Relaxed structures: MgAl2O4

A uniaxial stress strained MgAl2O4 along [110]. Positive strain is tensile. The atoms and the rest of the lattice relaxed, so that the only stress is the imposed one.

MgAl2O4 (Fd-3m), -1% uniaxial strain along [110], relaxed in r2SCAN (our DFT code):
{"group": "Imma", "cell": {"a": 5.659, "b": 5.712, "c": 8.133}, "sites": [["Al", "4a", 0, 0, 0], ["Al", "4c", 0.25, 0.25, 0.25], ["Mg", "4e", 0, 0.25, 0.6261], ["O", "8h", 0, 0.0264, 0.2354], ["O", "8i", 0.2242, 0.25, 0.0143]]}

MgAl2O4 (Fd-3m), -1% uniaxial strain along [110], relaxed in PBEsol (our DFT code):
{"group": "Imma", "cell": {"a": 5.674, "b": 5.728, "c": 8.156}, "sites": [["Al", "4a", 0, 0, 0], ["Al", "4c", 0.25, 0.25, 0.25], ["Mg", "4e", 0, 0.25, 0.6261], ["O", "8h", 0, 0.0263, 0.2354], ["O", "8i", 0.2243, 0.25, 0.0143]]}

MgAl2O4 (Fd-3m), -1% uniaxial strain along [110], relaxed in LDA (VASP):
{"group": "Imma", "cell": {"a": 5.628, "b": 5.681, "c": 8.088}, "sites": [["Al", "4a", 0, 0, 0], ["Al", "4c", 0.25, 0.25, 0.25], ["Mg", "4e", 0, 0.25, 0.6261], ["O", "8h", 0, 0.026, 0.2355], ["O", "8i", 0.2245, 0.25, 0.0142]]}

MgAl2O4 (Fd-3m), +1% uniaxial strain along [110], relaxed in r2SCAN (our DFT code):
{"group": "Imma", "cell": {"a": 5.721, "b": 5.774, "c": 8.035}, "sites": [["Al", "4a", 0, 0, 0], ["Al", "4d", 0.25, 0.25, 0.75], ["Mg", "4e", 0, 0.25, 0.3739], ["O", "8h", 0, 0.0285, 0.7629], ["O", "8i", 0.2221, 0.25, 0.9875]]}

MgAl2O4 (Fd-3m), +1% uniaxial strain along [110], relaxed in PBEsol (our DFT code):
{"group": "Imma", "cell": {"a": 5.736, "b": 5.789, "c": 8.055}, "sites": [["Al", "4a", 0, 0, 0], ["Al", "4d", 0.25, 0.25, 0.75], ["Mg", "4e", 0, 0.25, 0.3739], ["O", "8h", 0, 0.0284, 0.7628], ["O", "8i", 0.2221, 0.25, 0.9875]]}

MgAl2O4 (Fd-3m), +1% uniaxial strain along [110], relaxed in LDA (VASP):
{"group": "Imma", "cell": {"a": 5.688, "b": 5.741, "c": 7.989}, "sites": [["Al", "4a", 0, 0, 0], ["Al", "4d", 0.25, 0.25, 0.75], ["Mg", "4e", 0, 0.25, 0.3739], ["O", "8h", 0, 0.0282, 0.7626], ["O", "8i", 0.2223, 0.25, 0.9877]]}

MgAl2O4 (Fd-3m), +2% uniaxial strain along [110], relaxed in r2SCAN (our DFT code):
{"group": "Imma", "cell": {"a": 5.726, "b": 5.831, "c": 7.984}, "sites": [["Al", "4a", 0, 0, 0], ["Al", "4d", 0.25, 0.25, 0.75], ["Mg", "4e", 0, 0.25, 0.3727], ["O", "8h", 0, 0.0298, 0.7622], ["O", "8i", 0.2214, 0.25, 0.9886]]}

MgAl2O4 (Fd-3m), +2% uniaxial strain along [110], relaxed in PBEsol (our DFT code):
{"group": "Imma", "cell": {"a": 5.741, "b": 5.846, "c": 8.003}, "sites": [["Al", "4a", 0, 0, 0], ["Al", "4d", 0.25, 0.25, 0.75], ["Mg", "4e", 0, 0.25, 0.3727], ["O", "8h", 0, 0.0298, 0.762], ["O", "8i", 0.2214, 0.25, 0.9887]]}

MgAl2O4 (Fd-3m), +2% uniaxial strain along [110], relaxed in LDA (VASP):
{"group": "Imma", "cell": {"a": 5.692, "b": 5.798, "c": 7.938}, "sites": [["Al", "4a", 0, 0, 0], ["Al", "4d", 0.25, 0.25, 0.75], ["Mg", "4e", 0, 0.25, 0.3726], ["O", "8h", 0, 0.0296, 0.7618], ["O", "8i", 0.2215, 0.25, 0.9888]]}

MgAl2O4 (Fd-3m), +2% uniaxial strain along [110], other dimensions held, relaxed in r2SCAN (our DFT code):
{"group": "Imma", "cell": {"a": 5.717, "b": 5.831, "c": 8.084}, "sites": [["Al", "4a", 0, 0, 0], ["Al", "4d", 0.25, 0.25, 0.75], ["Mg", "4e", 0, 0.25, 0.3727], ["O", "8h", 0, 0.029, 0.7634], ["O", "8i", 0.2223, 0.25, 0.9873]]}

MgAl2O4 (Fd-3m), +2% uniaxial strain along [110], other dimensions held, relaxed in PBEsol (our DFT code):
{"group": "Imma", "cell": {"a": 5.732, "b": 5.846, "c": 8.106}, "sites": [["Al", "4a", 0, 0, 0], ["Al", "4d", 0.25, 0.25, 0.75], ["Mg", "4e", 0, 0.25, 0.3727], ["O", "8h", 0, 0.0289, 0.7633], ["O", "8i", 0.2223, 0.25, 0.9874]]}

MgAl2O4 (Fd-3m), +2% uniaxial strain along [110], other dimensions held, relaxed in LDA (VASP):
{"group": "Imma", "cell": {"a": 5.684, "b": 5.798, "c": 8.039}, "sites": [["Al", "4a", 0, 0, 0], ["Al", "4d", 0.25, 0.25, 0.75], ["Mg", "4e", 0, 0.25, 0.3727], ["O", "8h", 0, 0.0287, 0.7632], ["O", "8i", 0.2225, 0.25, 0.9875]]}
